LaTiAl2O6 (P4/mmm)

LaTiAl2O6 was derived from LaYAl2O6 (P4/mmm; itself made from LaAlO3 by substitution) by replacing Y by Sc, then replacing Sc by Ti.

Method
Quantum ESPRESSO relaxed the cell in PBE, with PseudoDojo 0.4.1 norm-conserving PBE pseudopotentials, cutoffs of 90 Ry for the orbitals and 360 Ry for the density, and Gaussian smearing of 0.1 eV. A copy was also relaxed with the machine-learned potential SevenNet-0.

Computing times, on virtual CPUs of a shared server
Method | k-points | One run
PBE (Quantum ESPRESSO) | 8×8×4 | 10 min on 8 CPUs
SevenNet-0 | n/a | under 1 s on 1 CPU
One run is the wall time to compute the 10-atom cell from scratch, at fixed geometry with those k-points, plus any analysis of its bands, orbitals and charges, which differs between methods.

A machine-learned potential finds that this structure, once disturbed, distorts and gains at least 199 meV per atom. The density of states is a broadened average over interpolated bands, and can be 20% or more from the value at the Fermi level itself. PBE often misses the gap of magnetic compounds like this one. The spins were started parallel, and another order may lie lower.

Structure
The crystal is tetragonal, P4/mmm (No. 123), with a = 3.735 Å, c = 7.364 Å. Its sites are O 4i (0, 1/2, 0.263), 1a (0, 0, 0), 1b (0, 0, 1/2); Al 2g (0, 0, 0.260); Ti 1d (1/2, 1/2, 1/2); La 1c (1/2, 1/2, 0).

Properties
Property | Method and value
Formation energy (eV/atom) | PBE gives −2.745, SevenNet-0 gives −2.827
Spin moment per atom (μB) | PBE gives 0.10
Volume per atom (Å³) | PBE gives 10.27, SevenNet-0 gives 10.24
Bulk modulus (GPa) | SevenNet-0 gives 220
Density of states at E_F (states/eV per atom) | PBE gives 0.19

It has no band gap in PBE, and the states at the Fermi level are mainly Ti d.

Stability
At 0 K, SevenNet-0 finds it unstable, with imaginary vibration at the zone centre (down to 333i cm⁻¹).